Crystal record: Sr4RhAu (P4/mmm)

Sr4RhAu was built from Sr2Rh (Fm-3m) by making a 1 + 1 superlattice of Rh and Au (110) planes.

The geometry is from r2SCAN (VASP, 450 eV cutoff) under symmetry constraints. Single-point runs followed with the hybrid HSE06 (VASP). Values from PBEsol (GPAW) and the machine-learned potential PET-OMat-S follow a separate relaxation.

Computing times, on virtual CPUs of a shared AMD EPYC server
Method | k-points | One run
r2SCAN (VASP) | 8×8×5 | not given
r2SCAN (GPAW) | 8×8×5 | 3.4 min on 8 CPUs
PBEsol (GPAW) | 8×8×5 | 3.6 min on 2 CPUs
rSCAN (VASP) | 8×8×5 | not given
MS-B86bl (VASP) | 8×8×5 | not given
HSE06 (VASP) | 8×8×6 | not given
PET-OMat-S | n/a | under 1 s on 1 CPU
One run is the wall time to compute the 6-atom cell from scratch, at fixed geometry with those k-points, plus any analysis of its bands, orbitals and charges, which differs between methods. HSE06 (VASP) takes its exact exchange from every second k-point along each axis.

HSE06 tends to make a metal's bands too wide and its moments too large, so a GGA is often nearer to measurement. The density of states is a broadened average over interpolated bands, and can be 20% or more from the value at the Fermi level itself.

Tetragonal, P4/mmm (No. 123), with a = 5.249 Å, c = 7.494 Å
Sr 4i (0, 1/2, 0.262)
Au 1a (0, 0, 0)
Rh 1d (1/2, 1/2, 1/2)

At 0 K, PET-OMat-S finds it unstable, with imaginary vibration in a supercell of 48 atoms (down to 34i cm⁻¹).

Method | Formation energy (eV/atom) | Volume per atom (Å³) | Bulk modulus (GPa) | Density of states within 0.4 eV of E_F (states/eV per atom)
r2SCAN | −0.383 | 34.41 | n/a | 0.39
HSE06 | n/a | n/a | n/a | 0.33
PBEsol | −0.325 | 33.34 | n/a | 0.43
PET-OMat-S | −0.354 | 35.33 | 28 | n/a

It has no band gap in r2SCAN. It has none in HSE06 either.